Relaxed structures: NiFe

Biaxial strain was applied to NiFe in the (100) plane. Positive strain is tensile. Indices refer to the conventional cell of the ordered crystal (C2/m). On the cubic axes of the simpler crystal in which Fe and Ni aren't told apart, (100) is of the type {111}. The atoms and the rest of the lattice relaxed, so that the only stress is the imposed one.

NiFe (C2/m), -1.5% biaxial strain in the (100) plane, spin-polarized, relaxed in PBE (VASP):
{"group": "C2/m", "cell": {"a": 8.401, "b": 2.485, "c": 4.323, "beta": 99.76}, "sites": [["Fe", "4i", 0.1228, 0.5, 0.8595], ["Ni", "4i", 0.1267, 0, 0.3657]]}

NiFe (C2/m), -0.75% biaxial strain in the (100) plane, spin-polarized, relaxed in PBE (VASP):
{"group": "C2/m", "cell": {"a": 8.367, "b": 2.504, "c": 4.356, "beta": 99.94}, "sites": [["Fe", "4i", 0.123, 0.5, 0.8594], ["Ni", "4i", 0.1265, 0, 0.3657]]}

NiFe (C2/m), +0.75% biaxial strain in the (100) plane, spin-polarized, relaxed in PBE (VASP):
{"group": "C2/m", "cell": {"a": 8.299, "b": 2.542, "c": 4.422, "beta": 100.34}, "sites": [["Fe", "4i", 0.1235, 0.5, 0.8593], ["Ni", "4i", 0.1261, 0, 0.3656]]}

NiFe (C2/m), +1.5% biaxial strain in the (100) plane, spin-polarized, relaxed in PBE (VASP):
{"group": "C2/m", "cell": {"a": 8.264, "b": 2.561, "c": 4.455, "beta": 100.55}, "sites": [["Fe", "4i", 0.1238, 0.5, 0.8593], ["Ni", "4i", 0.126, 0, 0.3656]]}

NiFe (C2/m), +1.5% biaxial strain in the (100) plane, other dimensions held, spin-polarized, relaxed in PBE (VASP):
{"group": "C2/m", "cell": {"a": 8.337, "b": 2.561, "c": 4.455, "beta": 100.29}, "sites": [["Fe", "4i", 0.1234, 0.5, 0.8589], ["Ni", "4i", 0.1262, 0, 0.3654]]}
